Relaxed structures: Cd2SnO4

In Cd2SnO4, one Sn atom in 4 was replaced by P or Ru. All runs used one cell of 28 atoms, in which the atoms and the lattice relaxed.

P substituting for Sn in Cd2SnO4 (Pbam), 1 in 4, relaxed in r2SCAN:
{"group": "C2/m", "cell": {"a": 11.14, "b": 6.283, "c": 9.884, "beta": 91.28}, "sites": [["Cd", "8j", 0.0305, 0.2539, 0.681], ["Cd", "8j", 0.221, 0.2504, 0.1696], ["O", "4i", 0.0542, 0.5, 0.1623], ["O", "4i", 0.0688, 0, 0.1898], ["O", "4i", 0.183, 0.5, 0.6919], ["O", "4i", 0.1852, 0, 0.6972], ["O", "8j", 0.1052, 0.2884, 0.9623], ["O", "8j", 0.1316, 0.2512, 0.4566], ["P", "2b", 0, 0.5, 0], ["Sn", "2a", 0, 0, 0], ["Sn", "4i", 0.249, 0, 0.5]]}

P substituting for Sn in Cd2SnO4 (Pbam), 1 in 4, relaxed in PBEsol:
{"group": "C2/m", "cell": {"a": 11.088, "b": 6.282, "c": 9.897, "beta": 91.34}, "sites": [["Cd", "8j", 0.0307, 0.2539, 0.6806], ["Cd", "8j", 0.2208, 0.2504, 0.1695], ["O", "4i", 0.0528, 0.5, 0.1635], ["O", "4i", 0.0683, 0, 0.1911], ["O", "4i", 0.1836, 0.5, 0.693], ["O", "4i", 0.186, 0, 0.6984], ["O", "8j", 0.1066, 0.2889, 0.9643], ["O", "8j", 0.1299, 0.2511, 0.4585], ["P", "2b", 0, 0.5, 0], ["Sn", "2a", 0, 0, 0], ["Sn", "4i", 0.2491, 0, 0.5]]}

P substituting for Sn in Cd2SnO4 (Pbam), 1 in 4, relaxed in HSE06:
{"group": "C2/m", "cell": {"a": 11.118, "b": 6.273, "c": 9.909, "beta": 91.46}, "sites": [["Cd", "8j", 0.0303, 0.2536, 0.6807], ["Cd", "8j", 0.2212, 0.2502, 0.1702], ["O", "4i", 0.0536, 0.5, 0.1612], ["O", "4i", 0.069, 0, 0.1881], ["O", "4i", 0.1825, 0.5, 0.6909], ["O", "4i", 0.1854, 0, 0.6969], ["O", "8j", 0.105, 0.2884, 0.9634], ["O", "8j", 0.1321, 0.2509, 0.456], ["P", "2b", 0, 0.5, 0], ["Sn", "2a", 0, 0, 0], ["Sn", "4i", 0.2493, 0, 0.5001]]}

Ru substituting for Sn in Cd2SnO4 (Pbam), 1 in 4, spin-polarized, relaxed in r2SCAN:
{"group": "C2/m", "cell": {"a": 11.134, "b": 6.379, "c": 9.898, "beta": 90.26}, "sites": [["Cd", "8j", 0.03, 0.2502, 0.6786], ["Cd", "8j", 0.2211, 0.2487, 0.1737], ["O", "4i", 0.0653, 0.5, 0.1834], ["O", "4i", 0.0697, 0, 0.1936], ["O", "4i", 0.1803, 0.5, 0.6915], ["O", "4i", 0.1838, 0, 0.6936], ["O", "8j", 0.1141, 0.2544, 0.9595], ["O", "8j", 0.1325, 0.2498, 0.4587], ["Ru", "2b", 0, 0.5, 0], ["Sn", "2a", 0, 0, 0], ["Sn", "4i", 0.2499, 0.5, 0.5]]}

Ru substituting for Sn in Cd2SnO4 (Pbam), 1 in 4, spin-polarized, relaxed in PBEsol:
{"group": "C2/m", "cell": {"a": 11.088, "b": 6.369, "c": 9.915, "beta": 90.16}, "sites": [["Cd", "8j", 0.0297, 0.2504, 0.6782], ["Cd", "8j", 0.2215, 0.2485, 0.1735], ["O", "4i", 0.0641, 0.5, 0.183], ["O", "4i", 0.0697, 0, 0.1947], ["O", "4i", 0.1803, 0.5, 0.6924], ["O", "4i", 0.1843, 0, 0.6952], ["O", "8j", 0.1145, 0.2582, 0.9612], ["O", "8j", 0.131, 0.2496, 0.4604], ["Ru", "2b", 0, 0.5, 0], ["Sn", "2a", 0, 0, 0], ["Sn", "4i", 0.2498, 0.5, 0.4999]]}

Ru substituting for Sn in Cd2SnO4 (Pbam), 1 in 4, spin-polarized, relaxed in HSE06:
{"group": "C2/m", "cell": {"a": 11.092, "b": 6.364, "c": 9.933, "beta": 90.29}, "sites": [["Cd", "8j", 0.0291, 0.2501, 0.6789], ["Cd", "8j", 0.222, 0.2488, 0.1736], ["O", "4i", 0.0662, 0.5, 0.1814], ["O", "4i", 0.0707, 0, 0.1919], ["O", "4i", 0.1793, 0.5, 0.6899], ["O", "4i", 0.1829, 0, 0.6922], ["O", "8j", 0.1134, 0.2548, 0.959], ["O", "8j", 0.133, 0.2498, 0.458], ["Ru", "2b", 0, 0.5, 0], ["Sn", "2a", 0, 0, 0], ["Sn", "4i", 0.2499, 0.5, 0.5]]}
